Relaxed structures: Mg3Sc4Ru

In Mg3Sc4Ru, every Ru atom was replaced by Rh or Ir. Each began in the structure of Mg3Sc4Ru, and the atoms and the lattice relaxed within its symmetry.

Mg3Sc4Ru (P4/mmm), relaxed in BEEF-vdW (VASP):
{"group": "P4/mmm", "cell": {"a": 3.269, "c": 16.365}, "sites": [["Mg", "1c", 0.5, 0.5, 0], ["Mg", "2h", 0.5, 0.5, 0.2668], ["Ru", "1d", 0.5, 0.5, 0.5], ["Sc", "2g", 0, 0, 0.1341], ["Sc", "2g", 0, 0, 0.4067]]}

Mg3Sc4Rh (P4/mmm), spin-polarized, relaxed in BEEF-vdW (VASP):
{"group": "P4/mmm", "cell": {"a": 3.363, "c": 15.323}, "sites": [["Mg", "1c", 0.5, 0.5, 0], ["Mg", "2h", 0.5, 0.5, 0.264], ["Rh", "1d", 0.5, 0.5, 0.5], ["Sc", "2g", 0, 0, 0.1327], ["Sc", "2g", 0, 0, 0.4005]]}

Mg3Sc4Ir (P4/mmm), spin-polarized, relaxed in PBEsol (VASP):
{"group": "P4/mmm", "cell": {"a": 3.251, "c": 15.997}, "sites": [["Ir", "1d", 0.5, 0.5, 0.5], ["Mg", "1c", 0.5, 0.5, 0], ["Mg", "2h", 0.5, 0.5, 0.2657], ["Sc", "2g", 0, 0, 0.1348], ["Sc", "2g", 0, 0, 0.4037]]}

Mg3Sc4Ir (P4/mmm), spin-polarized, relaxed in BEEF-vdW (VASP):
{"group": "P4/mmm", "cell": {"a": 3.33, "c": 15.65}, "sites": [["Ir", "1d", 0.5, 0.5, 0.5], ["Mg", "1c", 0.5, 0.5, 0], ["Mg", "2h", 0.5, 0.5, 0.2648], ["Sc", "2g", 0, 0, 0.134], ["Sc", "2g", 0, 0, 0.4017]]}
